Computed properties of HfRuRhAl (F-43m)

HfRuRhAl was derived from HfRuIrAl (F-43m) by replacing Ir by Rh.

We optimised the atoms and lattice with plane-wave r2SCAN in VASP, keeping the symmetry. For comparison we relaxed it with PBEsol (VASP).

Computing times, on virtual CPUs of a shared Intel Xeon server
Method | k-points | One run
r2SCAN (VASP) | 10×10×10 | not given
PBEsol (VASP) | 10×10×10 | not given
HLE17 (VASP) | 10×10×10 | not given
LAK (VASP) | 10×10×10 | not given
HSEsol (VASP) | 6×6×6 | not given
HSE06 (VASP) | 10×10×10 | not given
PBEsol+DMFT (w2dynamics) | 16×16×16 | 8.8 min on 8 CPUs
One run is the wall time to compute the 4-atom cell from scratch, at fixed geometry with those k-points, plus any analysis of its bands, orbitals and charges, which differs between methods. HSE06 (VASP) takes its exact exchange from every second k-point along each axis. DMFT's k-points and times are for primitive cells, which can have fewer atoms, and one run covers its bands and all the iterations of its loop.

The thermal expansion is from quasi-harmonic theory to first order, for the perfect crystal. Against 74 measured crystals, r2SCAN's mean coefficient was typically 10% off, and one time in ten 30% or more. PBEsol's was no worse, at 9% and 21%. The phonons were computed in supercells, with k-meshes of their own and a smearing of 0.3 eV. The learned potential's expansion is only a rough guide: typically 10% off PBEsol's, and at times a third or more. A metal's electrons add a small part, which the learned potential leaves out. The heat capacity is that of harmonic phonons and any free electrons at the static lattice, with the work of expansion. Against 65 measured crystals, the heat capacity in r2SCAN or PBEsol was typically 1.5% off, and one time in ten 5% or more.

{"space_group": "F-43m (No. 216)", "abc_angstrom": [6.226, 6.226, 6.226], "angles": [90, 90, 90], "sites": [["Al", "4b", 0, 0, 0.5], ["Ru", "4c", 0.25, 0.25, 0.25], ["Hf", "4a", 0, 0, 0], ["Rh", "4d", 0.25, 0.25, 0.75]]}

Method | Formation energy (eV/atom) | Volume per atom (Å³) | Mean linear thermal expansion coefficient at 300 K (10⁻⁶/K) | Heat capacity at constant pressure at 300 K (J/(K·mol of atoms))
r2SCAN | −1.057 | 15.09 | 6.70 | 23.2
PBEsol | −0.952 | 14.89 | 6.91 | 23.3

It has no band gap in r2SCAN, and the states at the Fermi level are mainly Ru d and Rh d. Dynamical mean-field theory (PBEsol+DMFT in w2dynamics; U = 4.5 eV and J = 0.67 eV on Rh d; U = 4.7 eV and J = 0.62 eV on Ru d) describes the paramagnet at 600 K. Such results depend on U and J. The paramagnet is a Fermi liquid. It has a mass enhancement of 1.1 and no large unscreened d moment.

At 0 K, r2SCAN finds no imaginary vibration at the zone centre.